Monoclinic Ca2In3Sn from first principles

This crystal was modelled from Sr2In3Sn (Cm) by replacing Sr by Ca.

The DFT code relaxed the cell in r2SCAN, with the DFT code's soft PAW datasets, plane waves to 500 eV, Gaussian smearing of 0.1 eV. A copy was also relaxed with the hybrid HSE06.

Computing times, on virtual CPUs of a shared AMD EPYC server
Method | k-points | One run
r2SCAN | 9×9×7 | 2.7 min on 1 CPU
r2SCAN+SOC | 9×9×7 | 2.2 min on 4 CPUs
HSE06 | 7×7×6 | 1.7 min on 6 CPUs
One run is the wall time to compute the 6-atom cell from scratch, at fixed geometry with those k-points, plus any analysis of its bands, orbitals and charges, which differs between methods.

The plasma energy is the unscreened one, from the bands' slopes on the Fermi surface, which was sampled on a fine grid of its own, and not on the k-mesh. It is not the plasmon's energy, which is shifted by transitions between bands. Among metals that have been measured, Drude fits to optical data mostly come within 10% of such values for simple and noble metals. They are up to about 40% lower for transition metals and their compounds, and lower still for strongly correlated ones. The mean over directions is a root mean square. The resistivity is only the part that phonons cause in a perfect, ordered crystal, by the Boltzmann equation with harmonic phonons and no thermal expansion. In tests, half of 74 compounds measured 1.1 to 2 times r2SCAN's value, or 1.2 to 2.1 times PBEsol's, in part from their defects. A quarter measured more, carbides often several times as much, and a few about a third less than was computed. The mean over directions is the inverse of the mean conductivity, and is near a polycrystal's value. HSE06 tends to make a metal's bands too wide and its moments too large, so a GGA is often nearer to measurement.

The crystal is monoclinic (Cm). Its primitive cell in extended XYZ format, in Å:
6
Lattice="5.8477 -2.3735 0.087 5.8477 2.3735 0.087 -4.7973 0 5.912" pbc="T T T"
Ca 0.022 0 0.017
Ca 8.518 0 2.402
In 5.233 0 2.413
In 3.272 0 4.66
In 0.434 0 3.625
Sn 3.346 0 0.076

Property | Method and value
Formation energy (eV/atom) | r2SCAN gives −0.517, HSE06 gives −0.449
Volume per atom (Å³) | r2SCAN gives 27.68, HSE06 gives 27.94
Resistivity from phonons at 300 K (mean over directions), in μΩ cm | r2SCAN gives 51.5
Drude plasma energy (mean over directions), in eV | r2SCAN gives 3.57

It has no band gap in r2SCAN. It has none in HSE06 either.

At 0 K, r2SCAN finds no imaginary vibration in a supercell of 108 atoms.